Crystal record: Ca2PdPtO6 (P312)

Ca2PdPtO6 was derived from CaPdO3 (P6322) by replacing 50% of the Pd by Pt in an ordered pattern.

Method
The geometry is from HSE06 (our DFT code, 420 eV cutoff) under symmetry constraints. Single-point runs followed with RPA@r2SCAN (VASP). Values from r2SCAN (our DFT code) follow a separate relaxation.

Computing times, on virtual CPUs of a shared AMD EPYC server
Method | k-points | One run
HSE06 (our DFT code) | 5×5×5 | 92 s on 2 CPUs
HSE06 (VASP) | 3×3×3 | not given
r2SCAN (our DFT code) | 5×5×5 | 36 s on 1 CPU
LAK (VASP) | 5×5×5 | not given
DD-RSH-CAM (our DFT code) | 3×3×3 | 64 s on 1 CPU
RPA@r2SCAN (VASP) | n/a | not given
HSE06+BSE (VASP) | 6×6×5 | not given
PBEsol+DMFT (w2dynamics) | 8×8×8 | not given
One run is the wall time to compute the 10-atom cell from scratch, at fixed geometry with those k-points, plus any analysis of its bands, orbitals and charges, which differs between methods. One run of DD-RSH-CAM (our DFT code) leaves out the run for its permittivity. Semilocal runs correct the energies, forces and stresses of HSE06 (VASP) for a coarse k-mesh, and a single run's time leaves them out. The time of a method with +BSE in its name includes its semilocal bands and screening, but not the run whose gap it borrows. The RPA's time for a cell covers about twenty starts of its program, on the primitive cell and several k-meshes, which count as one run. DMFT's k-points and times are for primitive cells, which can have fewer atoms, and one run covers its bands and all the iterations of its loop.

Spin-orbit coupling is left out of the properties listed below, though the crystal holds Pt. The RPA's numerical error is about 5 meV per atom in a crystal with a clear gap and 15 in one without, or at times three times that, so it doesn't resolve smaller differences.

Structure
data_Ca2PdPtO6
_symmetry_space_group_name_H-M 'P312'
_symmetry_Int_Tables_number 149
_cell_length_a 5.419
_cell_length_b 5.419
_cell_length_c 5.363
_cell_angle_alpha 90
_cell_angle_beta 90
_cell_angle_gamma 120
loop_
_atom_site_label
_atom_site_fract_x
_atom_site_fract_y
_atom_site_fract_z
O1 0.275 0.2747 0.2483
Ca1 0.3333 0.6667 0.5
Ca2 0.6667 0.3333 0
Pt1 0 0 0.5
Pd1 0 0 0

Ca has 6 O at 2.39 to 2.40 Å; Pd has 6 O at 2.00 Å; Pt has 6 O at 2.01 Å.

Stability
At 0 K, PBEsol in our DFT code finds no imaginary vibration at the zone centre. In RPA@r2SCAN (VASP), at the HSE06 geometry, this crystal's energy of mixing from CaPdO3 and CaPtO3 in the P6322 structure is −1.2 meV/atom.

Properties
Property | HSE06 | r2SCAN | RPA@r2SCAN
Band gap (eV) | 3.09 | 1.64 | n/a
Formation energy (eV/atom) | −1.522 | −1.679 | −1.627
Volume per atom (Å³) | 13.64 | 13.64 | n/a

In HSE06 the gap is indirect. The hybrid DD-RSH-CAM in our DFT code disagrees on the band gap, giving 4.60 eV. Dynamical mean-field theory (PBEsol+DMFT in w2dynamics; U = 5.2 eV and J = 0.7 eV on Pd d; a static U of 8 eV on O p) describes the paramagnet at 600 K. Such results depend on U and J, and a gap is typically 0.6 eV off. The paramagnet is an insulator, whose states are 6% Pd d just below the gap and 48% just above. It has a gap of about 1.8 eV and no large unscreened d moment. Excitons were added by the Bethe-Salpeter equation (HSE06+BSE, in VASP), on r2SCAN bands moved rigidly to the gap of HSE06. In tests, such excitons' binding energies lay 10 to 90% above those of published calculations. The ions are held still. In a polar crystal their screening weakens the real binding, at times severalfold if it is well under 1 eV. HSE06's gap is often 1 to 3 eV too narrow in a wide-gap crystal, and about 1 eV in a thin film, which puts the excitons too low by as much, and an index up to 15% too high. In HSE06+BSE, the lowest direct exciton's binding energy is 1.62 eV and the lowest bright exciton's energy is 2.56 eV. The binding energy counts from the smallest direct gap, and that exciton is dark or weak.